Relaxed structures: TiAu

In TiAu, every Au atom was replaced by Pd, Pt or Hg. Each began in the structure of TiAu, and the atoms and the lattice relaxed within its symmetry.

TiAu (P4/nmm), relaxed in r2SCAN (VASP):
{"group": "P4/nmm", "origin": 2, "cell": {"a": 3.328, "c": 6.09}, "sites": [["Au", "2c", 0.25, 0.25, 0.3604], ["Ti", "2c", 0.25, 0.25, 0.8639]]}

TiPd (P4/nmm), relaxed in r2SCAN (VASP):
{"group": "P4/nmm", "origin": 2, "cell": {"a": 3.23, "c": 6.04}, "sites": [["Pd", "2c", 0.25, 0.25, 0.3574], ["Ti", "2c", 0.25, 0.25, 0.853]]}

TiPt (P4/nmm), relaxed in r2SCAN (VASP):
{"group": "P4/nmm", "origin": 2, "cell": {"a": 3.363, "c": 5.722}, "sites": [["Pt", "2c", 0.25, 0.25, 0.3445], ["Ti", "2c", 0.25, 0.25, 0.8404]]}

TiPt (P4/nmm), relaxed in PBEsol (Quantum ESPRESSO):
{"group": "P4/nmm", "origin": 2, "cell": {"a": 3.317, "c": 5.689}, "sites": [["Pt", "2c", 0.25, 0.25, 0.3479], ["Ti", "2c", 0.25, 0.25, 0.8457]]}

TiHg (P4/nmm), spin-polarized, relaxed in r2SCAN (VASP):
{"group": "P4/nmm", "origin": 2, "cell": {"a": 3.43, "c": 6.405}, "sites": [["Hg", "2c", 0.25, 0.25, 0.3593], ["Ti", "2c", 0.25, 0.25, 0.8888]]}

TiHg (P4/nmm), spin-polarized, relaxed in PBEsol (Quantum ESPRESSO):
{"group": "P4/nmm", "origin": 2, "cell": {"a": 3.399, "c": 6.275}, "sites": [["Hg", "2c", 0.25, 0.25, 0.3608], ["Ti", "2c", 0.25, 0.25, 0.8868]]}

TiPd (P4/nmm), held on the lattice of TiAu, relaxed in r2SCAN (VASP):
{"group": "P4/nmm", "origin": 2, "cell": {"a": 3.328, "c": 6.09}, "sites": [["Pd", "2c", 0.25, 0.25, 0.3549], ["Ti", "2c", 0.25, 0.25, 0.8486]]}

TiPd (P4/nmm), held on the lattice of TiAu, relaxed in PBEsol (Quantum ESPRESSO):
{"group": "P4/nmm", "origin": 2, "cell": {"a": 3.303, "c": 6.012}, "sites": [["Pd", "2c", 0.25, 0.25, 0.3553], ["Ti", "2c", 0.25, 0.25, 0.8495]]}
